Relaxed structures: TiPt3Si4

Biaxial strain was applied to TiPt3Si4 in the (001) plane. Positive strain is tensile. Indices refer to the conventional cell of the ordered crystal (Pm). The atoms and the rest of the lattice relaxed, so that the only stress is the imposed one.

TiPt3Si4 (Pm), -0.75% biaxial strain in the (001) plane, relaxed in r2SCAN (VASP):
{"group": "Pm", "cell": {"a": 5.502, "b": 3.54, "c": 6.242, "beta": 90.23}, "sites": [["Pt", "1a", 0.0016, 0, 0.1777], ["Pt", "1a", 0.5067, 0, 0.304], ["Pt", "1b", 0.5011, 0.5, 0.7123], ["Si", "1a", 0.1757, 0, 0.5609], ["Si", "1a", 0.6652, 0, 0.9285], ["Si", "1b", 0.3212, 0.5, 0.0857], ["Si", "1b", 0.8342, 0.5, 0.4265], ["Ti", "1b", 0.9942, 0.5, 0.8044]]}

TiPt3Si4 (Pm), -0.75% biaxial strain in the (001) plane, relaxed in PBEsol (VASP):
{"group": "Pm", "cell": {"a": 5.489, "b": 3.514, "c": 6.193, "beta": 90.02}, "sites": [["Pt", "1a", 0.0037, 0, 0.8236], ["Pt", "1a", 0.5086, 0, 0.693], ["Pt", "1b", 0.4974, 0.5, 0.2927], ["Si", "1a", 0.1743, 0, 0.4363], ["Si", "1a", 0.666, 0, 0.0748], ["Si", "1b", 0.3228, 0.5, 0.9145], ["Si", "1b", 0.8356, 0.5, 0.5731], ["Ti", "1b", 0.9916, 0.5, 0.192]]}

TiPt3Si4 (Pm), -1.5% biaxial strain in the (001) plane, relaxed in r2SCAN (VASP):
{"group": "Pm", "cell": {"a": 5.461, "b": 3.513, "c": 6.291, "beta": 90.18}, "sites": [["Pt", "1a", 0.0017, 0, 0.1785], ["Pt", "1a", 0.5068, 0, 0.3028], ["Pt", "1b", 0.5005, 0.5, 0.7128], ["Si", "1a", 0.1755, 0, 0.5599], ["Si", "1a", 0.6661, 0, 0.9287], ["Si", "1b", 0.3203, 0.5, 0.0847], ["Si", "1b", 0.8342, 0.5, 0.4289], ["Ti", "1b", 0.9948, 0.5, 0.8036]]}

TiPt3Si4 (Pm), -1.5% biaxial strain in the (001) plane, relaxed in PBEsol (VASP):
{"group": "Pm", "cell": {"a": 5.447, "b": 3.488, "c": 6.243, "beta": 90.05}, "sites": [["Pt", "1a", 0.0036, 0, 0.8227], ["Pt", "1a", 0.5084, 0, 0.6942], ["Pt", "1b", 0.497, 0.5, 0.2923], ["Si", "1a", 0.174, 0, 0.4373], ["Si", "1a", 0.6668, 0, 0.0742], ["Si", "1b", 0.3221, 0.5, 0.9157], ["Si", "1b", 0.8357, 0.5, 0.5707], ["Ti", "1b", 0.9925, 0.5, 0.1928]]}

TiPt3Si4 (Pm), -2.25% biaxial strain in the (001) plane, relaxed in r2SCAN (VASP):
{"group": "Pm", "cell": {"a": 5.419, "b": 3.486, "c": 6.343, "beta": 90.13}, "sites": [["Pt", "1a", 0.0019, 0, 0.1792], ["Pt", "1a", 0.5068, 0, 0.3016], ["Pt", "1b", 0.4998, 0.5, 0.7135], ["Si", "1a", 0.1754, 0, 0.559], ["Si", "1a", 0.6671, 0, 0.9292], ["Si", "1b", 0.3197, 0.5, 0.0835], ["Si", "1b", 0.834, 0.5, 0.4312], ["Ti", "1b", 0.9954, 0.5, 0.8028]]}

TiPt3Si4 (Pm), -2.25% biaxial strain in the (001) plane, relaxed in PBEsol (VASP):
{"group": "Pm", "cell": {"a": 5.406, "b": 3.461, "c": 6.296, "beta": 90.09}, "sites": [["Pt", "1a", 0.0034, 0, 0.8218], ["Pt", "1a", 0.5082, 0, 0.6955], ["Pt", "1b", 0.4967, 0.5, 0.2917], ["Si", "1a", 0.1738, 0, 0.4384], ["Si", "1a", 0.6676, 0, 0.0737], ["Si", "1b", 0.3215, 0.5, 0.917], ["Si", "1b", 0.8355, 0.5, 0.5683], ["Ti", "1b", 0.9933, 0.5, 0.1937]]}

TiPt3Si4 (Pm), -2.25% biaxial strain in the (001) plane, other dimensions held, relaxed in r2SCAN (VASP):
{"group": "Pm", "cell": {"a": 5.419, "b": 3.486, "c": 6.193, "beta": 90.29}, "sites": [["Pt", "1a", 0.0038, 0, 0.1767], ["Pt", "1a", 0.5085, 0, 0.3069], ["Pt", "1b", 0.4984, 0.5, 0.7089], ["Si", "1a", 0.1721, 0, 0.5612], ["Si", "1a", 0.6639, 0, 0.9282], ["Si", "1b", 0.3238, 0.5, 0.0843], ["Si", "1b", 0.8367, 0.5, 0.4281], ["Ti", "1b", 0.9928, 0.5, 0.8058]]}

TiPt3Si4 (Pm), -2.25% biaxial strain in the (001) plane, other dimensions held, relaxed in PBEsol (VASP):
{"group": "Pm", "cell": {"a": 5.406, "b": 3.461, "c": 6.142, "beta": 90.01}, "sites": [["Pt", "1a", 0.0058, 0, 0.1756], ["Pt", "1a", 0.51, 0, 0.3096], ["Pt", "1b", 0.4948, 0.5, 0.704], ["Si", "1a", 0.1704, 0, 0.5641], ["Si", "1a", 0.6649, 0, 0.9249], ["Si", "1b", 0.3256, 0.5, 0.0839], ["Si", "1b", 0.8381, 0.5, 0.4284], ["Ti", "1b", 0.9904, 0.5, 0.8095]]}
